Relaxed structures: BN

Biaxial strain was applied to BN in the (010) plane. Positive strain is tensile. The atoms and the rest of the lattice relaxed, so that the only stress is the imposed one.

BN (Fmm2), -1% biaxial strain in the (010) plane, relaxed in rev-vdW-DF2 (Quantum ESPRESSO):
{"group": "Fmm2", "cell": {"a": 2.489, "b": 6.592, "c": 4.304}, "sites": [["B", "4a", 0, 0, 0.0001], ["N", "4a", 0, 0, 0.6666]]}

BN (Fmm2), -1% biaxial strain in the (010) plane, relaxed in LDA (ABINIT):
{"group": "Fmm2", "cell": {"a": 2.466, "b": 6.55, "c": 4.264}, "sites": [["B", "4a", 0, 0, 0.0001], ["N", "4a", 0, 0, 0.6666]]}

BN (Fmm2), -1% biaxial strain in the (010) plane, relaxed in vdW-DF-cx (SIESTA):
{"group": "Fmm2", "cell": {"a": 2.502, "b": 6.319, "c": 4.324}, "sites": [["B", "4a", 0, 0, 0.9998], ["N", "4a", 0, 0, 0.3335]]}

BN (Fmm2), -0.5% biaxial strain in the (010) plane, relaxed in rev-vdW-DF2 (Quantum ESPRESSO):
{"group": "Fmm2", "cell": {"a": 2.501, "b": 6.595, "c": 4.326}, "sites": [["B", "4a", 0, 0, 0.9999], ["N", "4a", 0, 0, 0.3334]]}

BN (Fmm2), -0.5% biaxial strain in the (010) plane, relaxed in LDA (ABINIT):
{"group": "Fmm2", "cell": {"a": 2.478, "b": 6.552, "c": 4.285}, "sites": [["B", "4a", 0, 0, 0.9999], ["N", "4a", 0, 0, 0.3334]]}

BN (Fmm2), -0.5% biaxial strain in the (010) plane, relaxed in vdW-DF-cx (SIESTA):
{"group": "Fmm2", "cell": {"a": 2.514, "b": 6.323, "c": 4.346}, "sites": [["B", "4a", 0, 0, 0.9998], ["N", "4a", 0, 0, 0.3335]]}

BN (Fmm2), +0.5% biaxial strain in the (010) plane, relaxed in rev-vdW-DF2 (Quantum ESPRESSO):
{"group": "Fmm2", "cell": {"a": 2.527, "b": 6.6, "c": 4.369}, "sites": [["B", "4a", 0, 0, 0.9999], ["N", "4a", 0, 0, 0.3334]]}

BN (Fmm2), +0.5% biaxial strain in the (010) plane, relaxed in LDA (ABINIT):
{"group": "Fmm2", "cell": {"a": 2.503, "b": 6.553, "c": 4.329}, "sites": [["B", "4a", 0, 0, 0.9999], ["N", "4a", 0, 0, 0.3334]]}

BN (Fmm2), +0.5% biaxial strain in the (010) plane, relaxed in vdW-DF-cx (SIESTA):
{"group": "Fmm2", "cell": {"a": 2.54, "b": 6.33, "c": 4.389}, "sites": [["B", "4a", 0, 0, 0.9998], ["N", "4a", 0, 0, 0.3335]]}

BN (Fmm2), +1% biaxial strain in the (010) plane, relaxed in rev-vdW-DF2 (Quantum ESPRESSO):
{"group": "Fmm2", "cell": {"a": 2.539, "b": 6.602, "c": 4.391}, "sites": [["B", "4a", 0, 0, 0.9999], ["N", "4a", 0, 0, 0.3334]]}

BN (Fmm2), +1% biaxial strain in the (010) plane, relaxed in LDA (ABINIT):
{"group": "Fmm2", "cell": {"a": 2.515, "b": 6.554, "c": 4.35}, "sites": [["B", "4a", 0, 0, 0.9999], ["N", "4a", 0, 0, 0.3334]]}

BN (Fmm2), +1% biaxial strain in the (010) plane, relaxed in vdW-DF-cx (SIESTA):
{"group": "Fmm2", "cell": {"a": 2.552, "b": 6.339, "c": 4.411}, "sites": [["B", "4a", 0, 0, 0.9998], ["N", "4a", 0, 0, 0.3335]]}

BN (Fmm2), +1% biaxial strain in the (010) plane, other dimensions held, relaxed in rev-vdW-DF2 (Quantum ESPRESSO):
{"group": "Fmm2", "cell": {"a": 2.539, "b": 6.597, "c": 4.391}, "sites": [["B", "4a", 0, 0, 0.9999], ["N", "4a", 0, 0, 0.3334]]}

BN (Fmm2), +1% biaxial strain in the (010) plane, other dimensions held, relaxed in LDA (ABINIT):
{"group": "Fmm2", "cell": {"a": 2.515, "b": 6.554, "c": 4.35}, "sites": [["B", "4a", 0, 0, 0.9999], ["N", "4a", 0, 0, 0.3334]]}

BN (Fmm2), +1% biaxial strain in the (010) plane, other dimensions held, relaxed in vdW-DF-cx (SIESTA):
{"group": "Fmm2", "cell": {"a": 2.552, "b": 6.326, "c": 4.411}, "sites": [["B", "4a", 0, 0, 0.9998], ["N", "4a", 0, 0, 0.3335]]}
